Relaxed structures: YCu4Ga6

In YCu4Ga6, one Ga atom in 18 (12-fold site) was replaced by Al, Ge or Cd. All runs used one cell of 33 atoms, in which the atoms and the lattice relaxed.

YCu4Ga6 (P-6m2), relaxed in PBEsol:
{"group": "P-6m2", "cell": {"a": 7.02, "c": 3.938}, "sites": [["Cu", "1c", "1/3", "2/3", 0], ["Cu", "3k", 0.4177, 0.2089, 0.5], ["Ga", "3j", 0.5345, 0.069, 0], ["Ga", "3k", 0.1966, 0.3932, 0.5], ["Y", "1a", 0, 0, 0]]}

YCu4Ga6 (P-6m2), relaxed in HSE06:
{"group": "P-6m2", "cell": {"a": 7.09, "c": 4.009}, "sites": [["Cu", "1c", "1/3", "2/3", 0], ["Cu", "3k", 0.4165, 0.2082, 0.5], ["Ga", "3j", 0.5353, 0.0707, 0], ["Ga", "3k", 0.1979, 0.3958, 0.5], ["Y", "1a", 0, 0, 0]]}

YCu4Ga6 (P-6m2), relaxed in HSE12s:
{"group": "P-6m2", "cell": {"a": 7.094, "c": 4.028}, "sites": [["Cu", "1c", "1/3", "2/3", 0], ["Cu", "3k", 0.4161, 0.2081, 0.5], ["Ga", "3j", 0.5356, 0.0712, 0], ["Ga", "3k", 0.1983, 0.3966, 0.5], ["Y", "1a", 0, 0, 0]]}

Al substituting for Ga (12-fold site) in YCu4Ga6 (P-6m2), 1 in 18, relaxed in r2SCAN:
33
Lattice="7.071 -0.0602 3.966 -3.5876 6.0936 3.966 -3.4821 -6.0311 3.9637" pbc="T T T"
Ga 1.411 -3.252 3.956
Ga -1.363 -3.238 3.956
Cu -3.491 -2.026 3.955
Cu 3.551 -2.049 3.965
Y 0.027 -0.015 3.965
Ga 3.522 0.406 3.974
Ga 2.124 2.801 3.975
Ga -2.166 2.874 3.955
Cu -1.282 -4.787 5.947
Cu 1.338 -4.792 5.947
Ga 3.566 -3.7 5.933
Cu 0.024 -2.526 5.947
Al -4.886 -1.199 5.947
Ga -2.064 -1.186 5.932
Cu -4.898 1.276 5.934
Cu -2.227 1.292 5.926
Ga -0.005 2.393 5.944
Cu -3.569 3.551 5.936
Ga -1.479 4.869 5.934
Ga -3.486 -3.649 5.962
Ga 4.997 -1.251 5.953
Ga 2.115 -1.213 5.963
Cu 4.84 1.224 5.97
Cu 2.213 1.257 5.96
Cu 3.518 3.545 5.962
Ga 1.401 4.857 5.964
Y 3.549 -6.058 7.926
Ga 1.411 -3.22 7.95
Cu -3.472 -1.994 7.939
Y -0.048 0.019 7.935
Ga 3.5 0.38 7.941
Ga -3.575 0.452 7.911
Ga 2.1 2.811 7.931

Al substituting for Ga (12-fold site) in YCu4Ga6 (P-6m2), 1 in 18, relaxed in PBEsol:
33
Lattice="7.0496 -0.0548 3.9399 -3.5723 6.0777 3.9399 -3.4763 -6.0211 3.938" pbc="T T T"
Ga -1.363 -3.232 3.931
Ga 1.412 -3.241 3.93
Cu -3.482 -2.024 3.932
Cu 3.542 -2.044 3.939
Y 0.029 -0.016 3.939
Ga 3.513 0.399 3.949
Ga 2.118 2.798 3.947
Ga -2.153 2.867 3.932
Cu -1.28 -4.778 5.908
Cu 1.331 -4.781 5.908
Ga -3.479 -3.654 5.924
Ga 3.552 -3.7 5.897
Cu 0.023 -2.522 5.908
Al -4.89 -1.19 5.908
Ga -2.05 -1.18 5.893
Ga 2.098 -1.204 5.925
Ga 4.988 -1.237 5.917
Cu 4.824 1.228 5.932
Cu -4.879 1.273 5.898
Cu -2.223 1.288 5.887
Cu 2.205 1.255 5.919
Ga -0.007 2.378 5.901
Cu -3.556 3.542 5.899
Cu 3.508 3.535 5.921
Ga -1.48 4.865 5.894
Ga 1.409 4.853 5.921
Y 3.529 -6.044 7.877
Ga 1.412 -3.217 7.896
Cu -3.464 -1.993 7.885
Y -0.05 0.024 7.88
Ga -3.556 0.444 7.861
Ga 3.49 0.378 7.887
Ga 2.094 2.807 7.879

Al substituting for Ga (12-fold site) in YCu4Ga6 (P-6m2), 1 in 18, relaxed in HSE06:
33
Lattice="7.1308 -0.0679 4.0092 -3.6242 6.1415 4.0092 -3.5008 -6.0636 3.999" pbc="T T T"
Ga -1.365 -3.254 3.993
Ga 1.422 -3.272 3.995
Cu 3.587 -2.067 4.006
Cu -3.517 -2.035 4.001
Y 0.034 -0.015 4.006
Ga 3.549 0.411 4.017
Ga 2.14 2.816 4.018
Ga -2.192 2.894 3.993
Cu -1.288 -4.818 6.001
Cu 1.362 -4.825 6.005
Ga -3.504 -3.661 6.019
Ga 3.605 -3.722 5.995
Cu 0.032 -2.533 6.009
Ga 5.038 -1.269 6.02
Al -4.929 -1.192 6.005
Ga -2.078 -1.192 5.991
Ga 2.145 -1.224 6.028
Cu 4.886 1.224 6.036
Cu -4.944 1.29 5.996
Cu -2.237 1.305 5.985
Cu 2.227 1.261 6.025
Ga -0.002 2.419 6.001
Cu -3.599 3.589 5.996
Cu 3.545 3.575 6.025
Ga -1.488 4.902 5.993
Ga 1.406 4.887 6.026
Y 3.58 -6.097 8.005
Ga 1.424 -3.246 8.032
Cu -3.494 -1.994 8.01
Y -0.051 0.033 8.014
Ga 3.532 0.39 8.028
Ga -3.598 0.474 7.988
Ga 2.118 2.83 8.015

Al substituting for Ga (12-fold site) in YCu4Ga6 (P-6m2), 1 in 18, relaxed in HSE12s:
33
Lattice="7.1452 -0.076 4.0315 -3.6384 6.1499 4.0315 -3.4955 -6.0543 4.0115" pbc="T T T"
Ga 1.426 -3.27 4.012
Ga -1.361 -3.246 4.01
Cu 3.599 -2.069 4.025
Cu -3.515 -2.024 4.017
Y 0.034 -0.011 4.025
Ga 3.553 0.413 4.038
Ga 2.139 2.814 4.039
Ga -2.207 2.901 4.011
Cu -1.282 -4.813 6.026
Cu 1.378 -4.823 6.031
Ga 3.623 -3.72 6.024
Ga -3.498 -3.647 6.04
Cu 0.039 -2.525 6.035
Ga 5.051 -1.276 6.05
Al -4.927 -1.183 6.031
Ga -2.079 -1.188 6.021
Cu -4.955 1.303 6.026
Cu -2.239 1.313 6.015
Ga -0.001 2.426 6.032
Cu -3.609 3.602 6.024
Ga -1.488 4.903 6.026
Ga 2.162 -1.226 6.055
Cu 4.896 1.22 6.066
Cu 2.229 1.262 6.057
Cu 3.547 3.576 6.055
Ga 1.402 4.885 6.057
Y 3.604 -6.103 8.04
Cu -3.493 -1.985 8.044
Ga -3.607 0.489 8.026
Ga 1.43 -3.238 8.067
Y -0.039 0.039 8.053
Ga 3.537 0.398 8.07
Ga 2.118 2.835 8.056

Ge substituting for Ga (12-fold site) in YCu4Ga6 (P-6m2), 1 in 18, relaxed in r2SCAN:
33
Lattice="7.0345 0.0533 3.9628 -3.4711 6.1187 3.9628 -3.5544 -6.1564 3.9466" pbc="T T T"
Ga -1.426 -3.269 3.978
Cu -3.567 -2.021 4.003
Y 0.013 0 3.957
Ga -3.494 0.431 3.958
Ga 3.531 0.442 3.958
Ga -2.114 2.821 3.957
Cu -1.326 -4.877 5.922
Cu 1.309 -4.853 5.931
Ga -3.529 -3.774 5.911
Cu 0.012 -2.559 5.94
Ge -5 -1.211 5.931
Ga 2.086 -1.18 5.931
Cu -2.181 1.27 5.946
Cu 2.21 1.312 5.924
Cu 4.85 1.317 5.931
Ga 0.01 2.446 5.919
Cu 3.53 3.599 5.912
Ga -1.4 4.912 5.947
Ga 1.453 4.944 5.907
Ga 3.485 -3.666 5.97
Ga -2.044 -1.202 5.951
Ga 4.928 -1.168 5.959
Cu -4.817 1.273 5.966
Cu -3.496 3.56 5.954
Ga -1.431 -3.277 7.883
Ga 1.385 -3.307 7.905
Cu -3.582 -2.046 7.859
Y 0.05 0.057 7.913
Ga -3.463 0.427 7.919
Ga -2.082 2.85 7.92
Ga 2.161 2.874 7.92
Cu 0.042 4.097 7.92
Y 3.545 6.11 7.927

Ge substituting for Ga (12-fold site) in YCu4Ga6 (P-6m2), 1 in 18, relaxed in PBEsol:
33
Lattice="7.0196 0.047 3.9358 -3.4691 6.1027 3.9358 -3.5415 -6.134 3.9196" pbc="T T T"
Ga -1.421 -3.258 3.948
Y 0.011 0 3.93
Ga -3.49 0.426 3.929
Ga 3.525 0.435 3.932
Ga -2.107 2.82 3.932
Cu -3.55 -2.018 3.969
Cu -1.319 -4.858 5.884
Cu 1.308 -4.838 5.89
Ga -3.519 -3.767 5.873
Ga 3.484 -3.67 5.925
Cu 0.012 -2.552 5.897
Ge -4.988 -1.203 5.89
Ga -2.033 -1.192 5.907
Ga 2.07 -1.173 5.893
Ga 4.93 -1.162 5.914
Cu -4.807 1.27 5.92
Cu -2.181 1.268 5.904
Cu 2.205 1.305 5.886
Cu 4.837 1.312 5.892
Ga 0.009 2.425 5.882
Cu -3.491 3.551 5.911
Cu 3.522 3.585 5.877
Ga -1.412 4.906 5.904
Ga 1.457 4.931 5.872
Ga -1.424 -3.264 7.833
Cu -3.563 -2.04 7.811
Ga 1.389 -3.286 7.851
Y 0.041 0.051 7.861
Ga -3.464 0.42 7.866
Ga -2.077 2.842 7.864
Ga 2.146 2.868 7.866
Cu 0.034 4.087 7.866
Y 3.533 6.099 7.871

Ge substituting for Ga (12-fold site) in YCu4Ga6 (P-6m2), 1 in 18, relaxed in HSE06:
33
Lattice="7.0686 0.0796 4.0074 -3.4654 6.1614 4.0074 -3.5944 -6.2257 3.9914" pbc="T T T"
Ga -1.439 -3.302 4.026
Y -0.01 0.013 4.002
Ga -3.503 0.427 4.007
Ga 3.555 0.459 3.995
Ga -2.115 2.831 3.997
Cu -1.36 -4.928 5.988
Cu 1.306 -4.898 5.998
Ga -3.575 -3.818 5.966
Ga 3.481 -3.68 6.048
Cu -0.001 -2.574 6.007
Ge -5.016 -1.248 5.998
Ga -2.07 -1.21 6.029
Ga 2.091 -1.182 5.98
Ga 4.94 -1.164 6.022
Cu -4.84 1.265 6.039
Cu -2.179 1.276 6.021
Cu 2.225 1.327 5.986
Cu 4.88 1.339 5.99
Ga 0.018 2.475 5.989
Cu -3.496 3.581 6.026
Cu 3.559 3.649 5.973
Ga -1.39 4.952 6.032
Ga 1.468 4.997 5.964
Ga -1.449 -3.319 7.97
Ga 1.376 -3.335 7.994
Cu -3.623 -2.076 7.953
Y 0.079 0.056 8.009
Ga -3.478 0.421 8.009
Ga -2.08 2.864 8.016
Ga 2.198 2.898 8.009
Cu 0.064 4.131 8.009
Y 3.6 6.154 8.01
Cu 3.467 -1.961 8.05

Ge substituting for Ga (12-fold site) in YCu4Ga6 (P-6m2), 1 in 18, relaxed in HSE12s:
33
Lattice="7.0634 0.0962 4.0291 -3.4484 6.1651 4.0291 -3.6063 -6.2462 4.0134" pbc="T T T"
Ga -1.442 -3.311 4.047
Y -0.018 0.017 4.024
Ga -3.494 0.419 4.029
Ga 3.553 0.465 4.014
Ga -2.104 2.827 4.019
Cu -1.374 -4.94 6.021
Cu 1.297 -4.906 6.031
Ga -3.59 -3.825 5.996
Cu -0.009 -2.577 6.041
Ge -5.011 -1.264 6.031
Ga 2.088 -1.182 6.006
Cu 2.226 1.332 6.017
Cu 4.88 1.348 6.021
Ga 0.024 2.488 6.021
Cu 3.565 3.665 6.004
Ga 1.472 5.011 5.994
Ga 3.465 -3.674 6.083
Ga -2.083 -1.215 6.066
Ga 4.926 -1.158 6.056
Cu -4.834 1.255 6.073
Cu -2.17 1.275 6.056
Cu -3.483 3.582 6.06
Ga -1.375 4.958 6.071
Ga -1.454 -3.332 8.014
Ga 1.365 -3.345 8.036
Cu -3.631 -2.082 8.001
Cu 3.451 -1.954 8.09
Y 0.088 0.059 8.054
Ga -3.469 0.419 8.054
Ga -2.069 2.866 8.063
Ga 2.214 2.902 8.053
Cu 0.08 4.135 8.053
Y 3.614 6.166 8.052

Cd substituting for Ga (12-fold site) in YCu4Ga6 (P-6m2), 1 in 18, relaxed in r2SCAN:
33
Lattice="7.089 -0.0359 3.9925 -3.5755 6.1213 3.9925 -3.5012 -6.0643 3.9705" pbc="T T T"
Cu -3.461 -2.081 3.925
Ga -1.326 -3.236 3.984
Cu 3.53 -2.029 3.985
Y 0.092 -0.044 3.985
Ga 3.541 0.419 4.009
Ga 2.147 2.78 3.987
Ga -2.143 2.861 3.995
Cu 0.08 4.052 4.046
Ga 3.572 -3.701 5.925
Ga -2.084 -1.216 5.929
Cu -3.537 3.611 5.947
Ga -1.445 4.908 5.923
Cu -1.278 -4.81 5.96
Cu 1.342 -4.808 5.97
Ga -3.482 -3.638 6.012
Cu 0.033 -2.539 5.98
Ga 2.124 -1.224 6.039
Ga 5.016 -1.221 5.986
Cd -5.009 -1.141 5.97
Cu 2.202 1.236 6.016
Cu -2.233 1.286 5.95
Cu 4.867 1.269 6.012
Cu -4.84 1.419 5.967
Ga -0.002 2.402 5.977
Cu 3.449 3.461 5.996
Ga 1.424 4.892 6.038
Y -0.148 0.036 7.946
Y 3.49 -5.975 7.987
Ga 1.422 -3.245 7.971
Ga 3.548 0.403 7.968
Ga -3.548 0.462 7.962
Ga -2.16 2.86 7.954
Ga 2.103 2.852 7.978

Cd substituting for Ga (12-fold site) in YCu4Ga6 (P-6m2), 1 in 18, relaxed in PBEsol:
33
Lattice="7.0664 -0.0338 3.9641 -3.5625 6.1028 3.9641 -3.4911 -6.0467 3.9411" pbc="T T T"
Cu -3.455 -2.073 3.897
Ga -1.33 -3.223 3.954
Cu 3.522 -2.024 3.956
Y 0.087 -0.041 3.956
Ga 3.525 0.413 3.979
Ga 2.135 2.778 3.959
Ga -2.133 2.862 3.961
Cu 0.077 4.044 4.016
Cu -1.276 -4.793 5.916
Cu 1.336 -4.792 5.927
Ga 3.56 -3.702 5.883
Cu 0.03 -2.531 5.939
Ga -2.069 -1.201 5.887
Ga 5.009 -1.213 5.943
Cd -4.996 -1.137 5.927
Cu -2.22 1.287 5.906
Cu -4.823 1.411 5.926
Ga 0.002 2.386 5.934
Cu -3.525 3.597 5.906
Ga -1.449 4.901 5.885
Ga -3.476 -3.639 5.968
Ga 2.106 -1.214 5.992
Cu 2.197 1.235 5.971
Cu 4.85 1.26 5.971
Cu 3.442 3.453 5.951
Ga 1.432 4.885 5.994
Y 3.486 -5.961 7.93
Ga 1.422 -3.236 7.917
Y -0.14 0.032 7.888
Ga 3.53 0.398 7.916
Ga -3.531 0.457 7.902
Ga 2.095 2.846 7.921
Ga -2.149 2.858 7.899

Cd substituting for Ga (12-fold site) in YCu4Ga6 (P-6m2), 1 in 18, relaxed in HSE06:
33
Lattice="7.1499 -0.0429 4.0383 -3.6121 6.1706 4.0383 -3.5193 -6.0956 4.0051" pbc="T T T"
Ga -1.327 -3.253 4.022
Cu -3.485 -2.097 3.97
Cu 3.563 -2.043 4.027
Y 0.118 -0.054 4.027
Ga 2.166 2.797 4.033
Ga -2.171 2.89 4.036
Ga 3.57 0.426 4.057
Cu -1.284 -4.839 6.017
Cu 1.363 -4.836 6.03
Ga 3.606 -3.722 5.985
Cu 0.042 -2.542 6.043
Ga -2.092 -1.217 5.983
Cd -5.035 -1.142 6.03
Cu -2.244 1.299 6.008
Cu -4.893 1.434 6.03
Ga 0.003 2.428 6.035
Cu -3.57 3.65 6.007
Ga -1.455 4.941 5.98
Ga -3.499 -3.654 6.077
Ga 2.156 -1.232 6.113
Ga 5.061 -1.238 6.058
Cu 2.217 1.245 6.085
Cu 4.915 1.272 6.085
Cu 3.474 3.499 6.062
Ga 1.426 4.93 6.108
Y -0.151 0.056 8.032
Ga -3.575 0.488 8.041
Ga -2.183 2.887 8.036
Y 3.52 -6.014 8.066
Ga 1.433 -3.265 8.057
Cu -3.434 -2.008 8.09
Ga 3.574 0.414 8.057
Ga 2.121 2.875 8.066

Cd substituting for Ga (12-fold site) in YCu4Ga6 (P-6m2), 1 in 18, relaxed in HSE12s:
33
Lattice="7.1646 -0.0548 4.0654 -3.6297 6.1773 4.0654 -3.5103 -6.08 4.0214" pbc="T T T"
Ga -1.32 -3.242 4.041
Cu -3.484 -2.088 3.994
Cu 3.572 -2.043 4.051
Y 0.13 -0.056 4.051
Ga 3.576 0.427 4.084
Ga 2.164 2.792 4.06
Ga -2.187 2.895 4.061
Cu -1.273 -4.83 6.047
Ga 3.626 -3.715 6.02
Ga -2.087 -1.213 6.015
Cu -2.246 1.304 6.041
Cu -3.582 3.663 6.04
Ga -1.459 4.94 6.014
Cu 1.382 -4.832 6.061
Ga -3.487 -3.638 6.107
Cu 0.052 -2.534 6.076
Ga 5.072 -1.248 6.097
Cd -5.03 -1.131 6.061
Cu 2.217 1.244 6.127
Cu 4.928 1.267 6.125
Cu -4.906 1.448 6.065
Ga 0.003 2.437 6.069
Cu 3.474 3.498 6.102
Ga 1.417 4.923 6.147
Ga 2.173 -1.233 6.153
Y 3.535 -6.015 8.109
Ga 1.438 -3.259 8.101
Cu -3.428 -1.991 8.129
Y -0.147 0.072 8.079
Ga 3.581 0.42 8.106
Ga -3.582 0.509 8.087
Ga -2.195 2.895 8.083
Ga 2.117 2.878 8.116
